Orthorhombic Lu3NbO7 from first principles

This crystal was modelled from La3NbO7 (Pnma) by replacing La by Lu.

How was it computed?
We optimised the atoms and lattice with plane-wave r2SCAN in our DFT code, keeping the symmetry. We then ran the hybrid HSE06 (our DFT code) on the result. For comparison we relaxed it with PBEsol (our DFT code) and the machine-learned potential MACE-MPA-0+D3(BJ).

Computing times, on virtual CPUs of a shared AMD EPYC server
Method | k-points | One run
r2SCAN (our DFT code) | 3×2×3 | 1.7 min on 2 CPUs
PBEsol (our DFT code) | 3×2×3 | 86 s on 2 CPUs
mBEEF (VASP) | 3×2×3 | not given
r2SCAN (our DFT code, second run) | 3×2×3 | 53 s on 2 CPUs
HSE06 (our DFT code) | 2×1×2 | 50 s on 4 CPUs
HSE12 (our DFT code) | 2×1×2 | 60 s on 4 CPUs
MACE-MPA-0+D3(BJ) | n/a | 1 s on 1 CPU
One run is the wall time to compute the 44-atom cell from scratch, at fixed geometry with those k-points, plus any analysis of its bands, orbitals and charges, which differs between methods.

Where are the atoms?
data_Lu3NbO7
_symmetry_space_group_name_H-M 'Pnma'
_symmetry_Int_Tables_number 62
_cell_length_a 7.266
_cell_length_b 10.34
_cell_length_c 7.422
_cell_angle_alpha 90
_cell_angle_beta 90
_cell_angle_gamma 90
loop_
_atom_site_label
_atom_site_fract_x
_atom_site_fract_y
_atom_site_fract_z
O1 0.2402 0.6157 0.2682
O2 0.0405 0.1238 0.456
O3 0.4554 0.1076 0.4082
O4 0.2493 0.25 0.1524
Nb1 0.004 0.25 0.2471
Lu1 0.2501 0.0219 0.0332
Lu2 0.0181 0.25 0.7

Nb has 6 O at 1.90 to 2.04 Å.

What does the calculation predict?
Property | r2SCAN | HSE06 | PBEsol | MACE-MPA-0+D3(BJ)
Band gap (eV) | 3.24 | 4.42 | 2.85 | n/a
Formation energy (eV/atom) | −3.584 | n/a | −3.346 | −3.566
Volume per atom (Å³) | 12.67 | n/a | 12.50 | 12.68
Mean static permittivity | 24.9 | n/a | 25.7 | n/a
Bulk modulus (GPa) | n/a | n/a | 146 | 148
Harmonic-mean hole mass (m_e) | 1.86 | n/a | 1.80 | n/a
Long-wavelength refractive index | 2.13 | n/a | 2.23 | n/a

In r2SCAN the gap is direct; the valence edge is mainly O p; the conduction edge is mainly Nb d.

What is known of its stability?
At 0 K, r2SCAN finds no imaginary vibration at the zone centre.